Relaxed structures: CoSi2

In strained CoSi2, one Co atom in 8 was replaced by Pd, Pt or Au. All runs used one cell of 24 atoms, in which the atoms and the lattice normal to the strained plane relaxed.

CoSi2 (R-3m), under -1% of biaxial strain in the (111) plane, relaxed in PBEsol (VASP):
{"group": "R-3m", "cell": {"a": 3.719, "c": 9.279}, "sites": [["Co", "3a", 0, 0, 0], ["Si", "6c", 0, 0, 0.2482]]}

Pd substituting for Co in CoSi2 (R-3m), under -1% of biaxial strain in the (111) plane, 1 in 8, relaxed in PBEsol (VASP):
{"group": "R-3m", "cell": {"a": 7.438, "c": 18.909}, "sites": [["Co", "3b", 0, 0, 0.5], ["Co", "9d", 0, 0.5, 0.5], ["Co", "9e", 0, 0.5, 0], ["Pd", "3a", 0, 0, 0], ["Si", "6c", 0, 0, 0.1294], ["Si", "6c", 0, 0, 0.3777], ["Si", "18h", 0.0027, 0.5013, 0.1236], ["Si", "18h", 0.0174, 0.5087, 0.3793]]}

Pt substituting for Co in CoSi2 (R-3m), under -1% of biaxial strain in the (111) plane, 1 in 8, relaxed in PBEsol (VASP):
{"group": "R-3m", "cell": {"a": 7.438, "c": 18.942}, "sites": [["Co", "3b", 0, 0, 0.5], ["Co", "9d", 0, 0.5, 0.5], ["Co", "9e", 0, 0.5, 0], ["Pt", "3a", 0, 0, 0], ["Si", "6c", 0, 0, 0.1298], ["Si", "6c", 0, 0, 0.3776], ["Si", "18h", 0.003, 0.5015, 0.1236], ["Si", "18h", 0.0187, 0.5093, 0.3796]]}

Au substituting for Co in CoSi2 (R-3m), under -1% of biaxial strain in the (111) plane, 1 in 8, relaxed in PBEsol (VASP):
{"group": "R-3m", "cell": {"a": 7.438, "c": 19.004}, "sites": [["Au", "3a", 0, 0, 0], ["Co", "3b", 0, 0, 0.5], ["Co", "9d", 0, 0.5, 0.5], ["Co", "9e", 0, 0.5, 0], ["Si", "6c", 0, 0, 0.1318], ["Si", "6c", 0, 0, 0.378], ["Si", "18h", 0.0044, 0.5022, 0.124], ["Si", "18h", 0.0241, 0.512, 0.3803]]}
